Computed properties of TaNb2Mo2W6 (Cm)

TaNb2Mo2W6 was built from TaNb2W8 (C2/m) by replacing 25% of the W by Mo in an ordered pattern.

Method
r2SCAN: meta-GGA DFT (our DFT code), gave the structure
HSE06: hybrid DFT (our DFT code), at the r2SCAN geometry
MACE-MPA-0: machine-learned potential, relaxed for itself

Computing times, on virtual CPUs of a shared AMD EPYC server
Method | k-points | One run
r2SCAN (our DFT code) | 10×5×10 | 2.6 min on 2 CPUs
r2SCAN (VASP) | 10×5×10 | not given
r2SCAN+rVV10 (our DFT code) | 10×5×10 | 94 s on 2 CPUs
HSE06 (our DFT code) | 10×5×10 | 1.7 min on 16 CPUs
MACE-MPA-0 | n/a | under 1 s on 1 CPU
One run is the wall time to compute the 11-atom cell from scratch, at fixed geometry with those k-points, plus any analysis of its bands, orbitals and charges, which differs between methods.

HSE06 tends to make a metal's bands too wide and its moments too large, so a GGA is often nearer to measurement. The density of states is a broadened average over interpolated bands, and can be 20% or more from the value at the Fermi level itself.

Properties
Method | Formation energy (eV/atom) | Volume per atom (Å³) | Density of states within 0.4 eV of E_F (states/eV per atom)
r2SCAN | −0.078 | 16.33 | 0.42
HSE06 | n/a | n/a | 0.36
MACE-MPA-0 | −0.077 | 16.51 | n/a

It has no band gap in r2SCAN. It has none in HSE06 either.

Stability
At 0 K, MACE-MPA-0 finds no imaginary vibration in a supercell of 44 atoms.

Structure
data_TaNb2Mo2W6
_symmetry_space_group_name_H-M 'Cm'
_symmetry_Int_Tables_number 8
_cell_length_a 16.31
_cell_length_b 3.188
_cell_length_c 7.163
_cell_angle_alpha 90
_cell_angle_beta 105.37
_cell_angle_gamma 90
loop_
_atom_site_label
_atom_site_fract_x
_atom_site_fract_y
_atom_site_fract_z
Nb1 0.727 0 0.64
Nb2 0.2726 0 0.3604
Ta1 0.0009 0 0.0014
Mo1 0.9106 0 0.5476
W1 0.0892 0 0.452
W2 0.8195 0 0.0886
W3 0.1805 0 0.9104
Mo2 0.6363 0 0.1803
W4 0.3642 0 0.8198
W5 0.5451 0 0.7222
W6 0.4541 0 0.2772